TiNb3Co7Pt (R3m)

This crystal was derived from TiNb3Co7Cu (R3m; itself made from NbCo2 by substitution) by replacing Cu by Pt.

Method
Structure relaxed by PBEsol in the program VASP. Relaxed separately: the machine-learned potential PET-OMat-S.

Computing times, on virtual CPUs of a shared Intel Xeon server
Method | k-points | One run
PBEsol (VASP) | 7×7×7 | not given
PET-OMat-S | n/a | under 1 s on 1 CPU
PBEsol+DMFT (w2dynamics) | 8×8×8 | 21 min on 16 CPUs
One run is the wall time to compute the 12-atom cell from scratch, at fixed geometry with those k-points, plus any analysis of its bands, orbitals and charges, which differs between methods. DMFT's k-points and times are for primitive cells, which can have fewer atoms, and one run covers its bands and all the iterations of its loop.

The properties listed below are for a state with no moment on Co. The density of states is a broadened average over interpolated bands, and can be 20% or more from the value at the Fermi level itself.

Properties
Property | PBEsol | PET-OMat-S
Formation energy (eV/atom) | −0.270 | −0.238
Volume per atom (Å³) | 12.61 | 13.11
Density of states within 0.4 eV of E_F (states/eV per atom) | 1.38 | n/a

It has no band gap in PBEsol, and the states at the Fermi level are mainly Co d. Dynamical mean-field theory (PBEsol+DMFT in w2dynamics; U = 7.3 eV and J = 0.88 eV on Co d; U = 3 eV and J = 0.48 eV on Nb d; U = 3.7 eV and J = 0.57 eV on Ti d) describes the paramagnet at 600 K. Such results depend on U and J. The paramagnet is a Fermi liquid. It has a mass enhancement of 1.4 and no large unscreened d moment.

Stability
At 0 K, PET-OMat-S finds it unstable, with imaginary vibration at the zone centre (down to 50i cm⁻¹).

Structure
The crystal is trigonal (R3m). Its primitive cell in fractional coordinates:
a, b, c = 4.705, 4.705, 8.348 Å; α, β, γ = 106.37°, 106.37°, 60°
Ti 0.5057 0.5057 0.5172
Co 0.944 0.944 0.3218
Co 0.4338 0.944 0.3218
Co 0.944 0.4338 0.3218
Co 0.4317 0.4317 0.8031
Co 0.9398 0.4317 0.8031
Co 0.4317 0.9398 0.8031
Co 0.1872 0.1872 0.5617
Pt 0.6874 0.6874 0.0622
Nb 0.9909 0.9909 0.9726
Nb 0.3846 0.3846 0.1539
Nb 0.8693 0.8693 0.6079